Relaxed structures: YAlO3

Films of YAlO3 were cut with (010) or (110) faces. Each has the bulk's composition, and bare surfaces. Indices refer to the conventional cell of the ordered crystal (Pmc21). The in-plane lattice was held at the bulk's, and all atoms relaxed.

YAlO3 (Pmc21), relaxed in HSE06:
{"group": "Pmc2_1", "cell": {"a": 3.452, "b": 5.703, "c": 5.543}, "sites": [["Al", "2b", 0.5, 0.3135, 0.5457], ["O", "2a", 0, 0.2367, 0.5983], ["O", "2b", 0.5, 0.0868, 0.2935], ["O", "2b", 0.5, 0.4118, 0.8916], ["Y", "2a", 0, 0.1593, 0.0008]]}

YAlO3 (Pmc21), relaxed in r2SCAN+D3(BJ)-ATM:
{"group": "Pmc2_1", "cell": {"a": 3.482, "b": 5.652, "c": 5.497}, "sites": [["Al", "2b", 0.5, 0.3097, 0.5474], ["O", "2a", 0, 0.2384, 0.5954], ["O", "2b", 0.5, 0.082, 0.2933], ["O", "2b", 0.5, 0.4144, 0.8889], ["Y", "2a", 0, 0.1646, 0.0049]]}

The (010) surface of YAlO3 (Pmc21), 11.3 Å film, relaxed in HSE06:
20
Lattice="5.5451 0 0 0 3.4512 0 0 0 23.4041" pbc="T T F"
O 1.361 1.726 6.744
O 3.491 0 7.13
Y 0.159 0 7.305
Al 2.961 1.726 7.633
O 4.837 1.726 8.553
O 2.182 1.726 9.301
Al 0.26 1.726 10.05
O 0.563 0 10.367
Y 2.832 0 10.708
O 4.42 1.726 11.328
O 1.648 1.726 12.076
Y 0.06 0 12.696
O 3.335 0 13.037
Al 3.033 1.726 13.354
O 4.954 1.726 14.103
O 2.064 1.726 14.851
Al 0.188 1.726 15.771
Y 2.932 0 16.099
O 0.718 0 16.274
O 4.134 1.726 16.66

The (010) surface of YAlO3 (Pmc21), 11.3 Å film, relaxed in PBEsol:
20
Lattice="5.5091 0 0 0 3.4735 0 0 0 23.4041" pbc="T T F"
O 1.349 1.737 6.775
O 3.482 0 7.15
Y 0.176 0 7.362
Al 2.962 1.737 7.655
O 4.78 1.737 8.593
O 2.15 1.737 9.32
Al 0.273 1.737 10.088
O 0.544 0 10.381
Y 2.827 0 10.698
O 4.374 1.737 11.364
O 1.619 1.737 12.04
Y 0.073 0 12.706
O 3.298 0 13.023
Al 3.027 1.737 13.316
O 4.904 1.737 14.084
O 2.025 1.737 14.811
Al 0.208 1.737 15.749
Y 2.931 0 16.042
O 0.728 0 16.254
O 4.103 1.737 16.629

The (010) surface of YAlO3 (Pmc21), 11.3 Å film, relaxed in r2SCAN:
20
Lattice="5.5351 0 0 0 3.4698 0 0 0 23.4041" pbc="T T F"
O 1.362 1.735 6.751
O 3.482 0 7.147
Y 0.171 0 7.332
Al 2.964 1.735 7.64
O 4.808 1.735 8.577
O 2.162 1.735 9.299
Al 0.266 1.735 10.066
O 0.552 0 10.363
Y 2.843 0 10.693
O 4.413 1.735 11.347
O 1.646 1.735 12.057
Y 0.076 0 12.711
O 3.32 0 13.041
Al 3.033 1.735 13.338
O 4.93 1.735 14.105
O 2.041 1.735 14.827
Al 0.197 1.735 15.764
Y 2.939 0 16.072
O 0.715 0 16.257
O 4.129 1.735 16.653

The (010) surface of YAlO3 (Pmc21), 11.3 Å film, relaxed in r2SCAN+D3(BJ)-ATM:
20
Lattice="5.4961 0 0 0 3.483 0 0 0 23.4041" pbc="T T F"
O 1.35 1.742 6.776
O 3.459 0 7.187
Y 0.186 0 7.387
Al 2.952 1.742 7.664
O 4.761 1.742 8.618
O 2.133 1.742 9.313
Al 0.275 1.742 10.103
O 0.535 0 10.372
Y 2.839 0 10.68
O 4.372 1.742 11.375
O 1.624 1.742 12.029
Y 0.09 0 12.724
O 3.283 0 13.032
Al 3.023 1.742 13.301
O 4.881 1.742 14.091
O 2.013 1.742 14.786
Al 0.204 1.742 15.74
Y 2.934 0 16.017
O 0.711 0 16.217
O 4.098 1.742 16.628

The (110) surface of YAlO3 (Pmc21), 11.8 Å film, relaxed in HSE06:
40
Lattice="5.5451 0 0 0 6.6675 0 0 0 24.3591" pbc="T T F"
O 1.942 0.608 6.652
O 0.406 2.787 7.174
O 4.728 5.55 7.326
Y 2.624 2.602 7.425
Al 3.033 6.122 7.382
O 2.051 4.762 7.921
Y 0.183 0.864 8.203
Al 0.075 4.237 8.179
O 3.52 0.763 8.506
O 4.259 3.303 9.055
O 1.676 2.26 9.506
O 0.513 4.858 9.91
Al 3.121 1.231 10.201
Y 2.737 4.419 10.26
O 5.007 0.78 10.48
O 2.227 6.54 10.946
Y 5.541 2.903 11.139
Al 0.272 6.071 11.241
O 3.348 2.502 11.437
O 4.416 4.966 11.951
O 1.643 4.133 12.408
O 0.575 6.598 12.922
Al 3.044 3.028 13.118
Y 2.768 6.196 13.22
O 4.999 2.56 13.413
O 2.234 1.652 13.879
Y 5.51 4.681 14.1
Al 0.349 1.202 14.158
O 3.286 4.242 14.449
O 4.449 0.172 14.853
O 1.486 5.797 15.304
O 0.747 1.67 15.854
Y 2.956 1.568 16.156
Al 2.848 4.862 16.18
O 4.823 4.338 16.438
Y 5.397 6.498 16.934
Al 0.26 2.977 16.977
O 1.956 3.55 17.033
O 3.178 6.313 17.185
O 4.715 1.825 17.707

The (110) surface of YAlO3 (Pmc21), 11.8 Å film, relaxed in PBEsol:
40
Lattice="5.5091 0 0 0 6.6483 0 0 0 24.3591" pbc="T T F"
O 1.912 0.567 6.632
O 0.395 2.72 7.145
O 4.706 5.486 7.307
Y 2.619 2.546 7.405
Al 3.009 6.056 7.358
O 2.027 4.692 7.914
Y 0.185 0.824 8.21
Al 0.089 4.174 8.169
O 3.491 0.715 8.493
O 4.236 3.225 9.058
O 1.657 2.242 9.486
O 0.502 4.815 9.904
Al 3.109 1.218 10.187
Y 2.731 4.393 10.246
O 4.974 0.761 10.479
O 2.207 6.507 10.944
Y 0.008 2.875 11.144
Al 0.285 6.028 11.245
O 3.315 2.49 11.432
O 4.377 4.927 11.962
O 1.623 4.146 12.397
O 0.56 6.583 12.927
Al 3.04 3.045 13.114
Y 2.763 6.199 13.215
O 4.961 2.567 13.416
O 2.22 1.665 13.88
Y 5.486 4.681 14.113
Al 0.355 1.207 14.172
O 3.256 4.259 14.455
O 4.412 0.184 14.873
O 1.481 5.849 15.301
O 0.736 1.711 15.866
Y 2.94 1.601 16.149
Al 2.843 4.899 16.19
O 4.781 4.382 16.445
Al 0.254 3.018 17.001
Y 5.374 6.527 16.954
O 1.951 3.587 17.052
O 3.15 6.353 17.214
O 4.666 1.858 17.727

The (110) surface of YAlO3 (Pmc21), 11.8 Å film, relaxed in r2SCAN:
40
Lattice="5.5351 0 0 0 6.6706 0 0 0 24.3591" pbc="T T F"
O 1.943 0.584 6.622
O 0.4 2.76 7.151
O 4.718 5.519 7.306
Y 2.634 2.579 7.394
Al 3.026 6.098 7.36
O 2.036 4.741 7.903
Y 0.188 0.839 8.201
Al 0.083 4.215 8.164
O 3.503 0.724 8.503
O 4.26 3.271 9.044
O 1.673 2.254 9.491
O 0.504 4.859 9.897
Al 3.115 1.225 10.194
Y 2.743 4.42 10.244
O 4.99 0.77 10.482
O 2.211 6.543 10.943
Y 0.006 2.892 11.14
Al 0.274 6.067 11.241
O 3.332 2.498 11.434
O 4.408 4.96 11.951
O 1.641 4.144 12.408
O 0.565 6.606 12.925
Al 3.042 3.037 13.118
Y 2.774 6.212 13.219
O 4.979 2.561 13.416
O 2.222 1.663 13.877
Y 5.51 4.684 14.115
Al 0.347 1.209 14.165
O 3.272 4.244 14.462
O 4.441 0.179 14.868
O 1.493 5.833 15.315
O 0.736 1.709 15.856
Y 2.955 1.594 16.158
Al 2.851 4.889 16.195
O 4.804 4.362 16.456
Al 0.259 3.005 16.999
Y 5.402 6.525 16.965
O 1.951 3.585 17.054
O 3.168 6.344 17.208
O 4.711 1.849 17.737

The (110) surface of YAlO3 (Pmc21), 11.8 Å film, relaxed in r2SCAN+D3(BJ)-ATM:
40
Lattice="5.4961 0 0 0 6.6379 0 0 0 24.3591" pbc="T T F"
O 1.943 0.55 6.593
O 0.384 2.694 7.14
O 4.69 5.445 7.292
Al 3.007 6.027 7.34
Y 2.629 2.528 7.376
O 2.013 4.68 7.891
Y 0.192 0.787 8.211
Al 0.091 4.148 8.161
O 3.467 0.665 8.507
O 4.233 3.207 9.048
O 1.657 2.23 9.479
O 0.491 4.824 9.888
Al 3.095 1.212 10.186
Y 2.733 4.393 10.232
O 4.949 0.748 10.486
O 2.187 6.506 10.944
Y 0.016 2.856 11.148
Al 0.279 6.018 11.248
O 3.296 2.478 11.433
O 4.373 4.919 11.957
O 1.625 4.141 12.402
O 0.548 6.582 12.926
Al 3.027 3.041 13.111
Y 2.764 6.203 13.211
O 4.935 2.554 13.415
O 2.201 1.673 13.873
Y 5.481 4.666 14.127
Al 0.347 1.21 14.173
O 3.239 4.235 14.471
O 4.406 0.191 14.88
O 1.485 5.853 15.311
O 0.718 1.756 15.852
Y 2.94 1.634 16.148
Al 2.839 4.911 16.198
O 4.761 4.379 16.468
Al 0.259 3.032 17.019
Y 5.377 6.531 16.983
O 1.942 3.615 17.067
O 3.132 6.365 17.219
O 4.691 1.872 17.766
